Relaxed structures: YSc2In2N5

Films of YSc2In2N5 with (100) faces were cut to different thicknesses. Each has the bulk's composition, and bare surfaces. Indices refer to the conventional cell of the ordered crystal (C2/m). The in-plane lattice was held at the bulk's, and all atoms relaxed.

The (100) surface of YSc2In2N5 (C2/m), 4.7 Å film, relaxed in PBE (VASP):
10
Lattice="8.1173 0 0 0 3.3244 0 0 0 16.7648" pbc="T T F"
In 4.062 1.662 6.59
N 0.253 1.662 6.824
Sc 1.275 0 7.423
N 5.176 0 7.495
N 2.612 1.662 8.382
Y 6.671 1.662 8.382
N 0.049 0 9.27
Sc 3.949 0 9.342
N 4.972 1.662 9.941
In 1.163 1.662 10.175

The (100) surface of YSc2In2N5 (C2/m), 9.5 Å film, relaxed in PBE (VASP):
20
Lattice="8.1173 0 0 0 3.3244 0 0 0 21.5037" pbc="T T F"
In 3.967 1.662 6.669
N 0.341 1.662 6.804
N 5.178 0 7.447
Sc 1.265 0 7.516
Y 6.714 1.662 8.152
N 2.695 1.662 8.494
N 8.041 0 9.311
Sc 3.923 0 9.394
N 5.193 1.662 10.247
In 1.219 1.662 10.326
In 6.619 0 11.178
N 2.645 0 11.257
Sc 3.914 1.662 12.11
N 7.913 1.662 12.193
N 5.142 0 13.009
Y 1.124 0 13.352
Sc 6.572 1.662 13.988
N 2.66 1.662 14.056
N 7.497 0 14.699
In 3.871 0 14.835

The (100) surface of YSc2In2N5 (C2/m), 14.2 Å film, relaxed in PBE (VASP):
30
Lattice="8.1173 0 0 0 3.3244 0 0 0 26.2425" pbc="T T F"
In 3.977 1.662 6.68
N 0.338 1.662 6.797
Sc 1.282 0 7.498
N 5.182 0 7.45
Y 6.727 1.662 8.132
N 2.701 1.662 8.498
N 8.046 0 9.305
Sc 3.933 0 9.425
In 1.218 1.662 10.267
N 5.182 1.662 10.277
In 6.582 0 11.184
N 2.682 0 11.265
Sc 3.937 1.662 12.186
N 7.892 1.662 12.185
Y 1.166 0 13.121
N 5.225 0 13.121
N 2.558 1.662 14.057
Sc 6.512 1.662 14.056
N 7.768 0 14.978
In 3.868 0 15.058
In 1.115 1.662 15.976
N 5.268 1.662 15.965
Sc 6.517 0 16.817
N 2.404 0 16.938
N 7.749 1.662 17.745
Y 3.722 1.662 18.11
Sc 1.051 0 18.745
N 5.268 0 18.792
N 1.995 1.662 19.445
In 6.473 1.662 19.562

The (100) surface of YSc2In2N5 (C2/m), 19.0 Å film, relaxed in PBE (VASP):
40
Lattice="8.1173 0 0 0 3.3244 0 0 0 30.9813" pbc="T T F"
In 3.982 1.662 6.675
N 0.342 1.662 6.795
Sc 1.289 0 7.497
N 5.186 0 7.451
Y 6.733 1.662 8.13
N 2.705 1.662 8.495
N 8.049 0 9.304
Sc 3.938 0 9.419
In 1.22 1.662 10.266
N 5.184 1.662 10.278
In 6.588 0 11.187
N 2.685 0 11.264
Sc 3.942 1.662 12.17
N 7.894 1.662 12.188
Y 1.16 0 13.121
N 5.23 0 13.123
N 2.557 1.662 14.053
Sc 6.51 1.662 14.087
In 3.873 0 14.998
N 7.763 0 15.003
In 1.073 1.662 15.983
N 5.299 1.662 15.978
N 2.388 0 16.929
Sc 6.552 0 16.894
Y 3.785 1.662 17.861
N 7.833 1.662 17.858
Sc 1.003 0 18.811
N 5.169 0 18.793
N 2.261 1.662 19.718
In 6.474 1.662 19.794
In 3.725 0 20.715
N 7.878 0 20.703
Sc 1.007 1.662 21.563
N 5.013 1.662 21.677
N 2.241 0 22.486
Y 6.329 0 22.852
Sc 3.657 1.662 23.484
N 7.876 1.662 23.53
N 4.604 0 24.186
In 0.963 0 24.306
